Computed properties of YIn2GaSb4 (Pmm2)

This crystal was modelled from ScIn2AlN4 (Pmmm; itself made from ScN by substitution) by rearranging the Sc and In atoms into a pattern of space group Pmm2, then replacing Sc by Y, then replacing Al by Ga, then replacing N by Sb.

Method
The DFT code relaxed the cell in PBE, with the DFT code's soft PAW datasets, plane waves to 420 eV, Gaussian smearing of 0.1 eV. A copy was also relaxed with the machine-learned potential MACE-MPA-0.

Computing times, on virtual CPUs of a shared Intel Xeon (Granite Rapids) server
Method | k-points | One run
PBE | 9×6×5 | 2.1 min on 2 CPUs
r2SCAN | 9×6×5 | 2.5 min on 1 CPU
MACE-MPA-0 | n/a | under 1 s on 1 CPU
One run is the wall time to compute the 8-atom cell from scratch, at fixed geometry with those k-points, plus any analysis of its bands, orbitals and charges, which differs between methods.

An atom moved by 0.8 Å as the cell relaxed, so its bonds may not be those that it was built with. A machine-learned potential finds that this structure, once disturbed, distorts and gains at least 29 meV per atom. The density of states is a broadened average over interpolated bands, and can be 20% or more from the value at the Fermi level itself.

Properties
Property | Method and value
Formation energy (eV/atom) | PBE gives −0.185, MACE-MPA-0 gives −0.190
Volume per atom (Å³) | PBE gives 27.89, MACE-MPA-0 gives 27.48
Density of states at E_F (states/eV per atom) | PBE gives 0.48

It has no band gap in PBE.

Stability
At 0 K, MACE-MPA-0 finds almost no stiffness against one strain.

Structure
data_YIn2GaSb4
_symmetry_space_group_name_H-M 'Pmm2'
_symmetry_Int_Tables_number 25
_cell_length_a 4.471
_cell_length_b 5.596
_cell_length_c 8.92
_cell_angle_alpha 90
_cell_angle_beta 90
_cell_angle_gamma 90
loop_
_atom_site_label
_atom_site_fract_x
_atom_site_fract_y
_atom_site_fract_z
Sb1 0 0.5 0.9414
Sb2 0.5 0 0.8204
Sb3 0 0.5 0.4387
Sb4 0.5 0 0.2843
Ga1 0 0 0.0769
In1 0 0 0.5878
Y1 0.5 0.5 0.6818
In2 0.5 0.5 0.1687